Relaxed structures: Os

The amount of Ag in strained Os was varied, by putting it in place of one Os atom in cells of 36, 24 and 16 atoms. In each cell the atoms and the lattice normal to the strained plane relaxed.

Ag substituting for Os in Os (P63/mmc), under +1.5% of biaxial strain in the (0001) plane, 2.78% Ag, relaxed in PBEsol:
{"group": "P-6m2", "cell": {"a": 8.311, "c": 8.579}, "sites": [["Ag", "1a", 0, 0, 0], ["Os", "1b", 0, 0, 0.5], ["Os", "1c", "1/3", "2/3", 0], ["Os", "1d", "1/3", "2/3", 0.5], ["Os", "1e", "2/3", "1/3", 0], ["Os", "1f", "2/3", "1/3", 0.5], ["Os", "6l", 0.0005, 0.3396, 0], ["Os", "6m", 0.0008, 0.3349, 0.5], ["Os", "6n", 0.1108, 0.5554, 0.2509], ["Os", "6n", 0.1124, 0.2247, 0.2548], ["Os", "6n", 0.4435, 0.2217, 0.2506]]}

Ag substituting for Os in Os (P63/mmc), under +1.5% of biaxial strain in the (0001) plane, 4.17% Ag, relaxed in PBEsol:
{"group": "R32", "cell": {"a": 9.597, "c": 12.869}, "sites": [["Ag", "3a", 0, 0, 0], ["Os", "6c", 0, 0, 0.3335], ["Os", "9d", 0, 0.4994, 0], ["Os", "9e", 0, 0.1663, 0.5], ["Os", "9e", 0, 0.6655, 0.5], ["Os", "18f", 0.0008, 0.1684, 0.1695], ["Os", "18f", 0.0044, 0.5022, 0.3327]]}

Ag substituting for Os in Os (P63/mmc), under +1.5% of biaxial strain in the (0001) plane, 6.25% Ag, relaxed in PBEsol:
{"group": "Fmm2", "cell": {"a": 8.602, "b": 11.082, "c": 9.597}, "sites": [["Ag", "4a", 0, 0, 0.9566], ["Os", "4a", 0, 0, 0.4588], ["Os", "8b", 0.25, 0.25, 0.2934], ["Os", "8c", 0, 0.1259, 0.2112], ["Os", "8c", 0, 0.1279, 0.7048], ["Os", "8c", 0, 0.2459, 0.4585], ["Os", "8d", 0.2457, 0, 0.2896], ["Os", "16e", 0.2461, 0.1258, 0.5424]]}
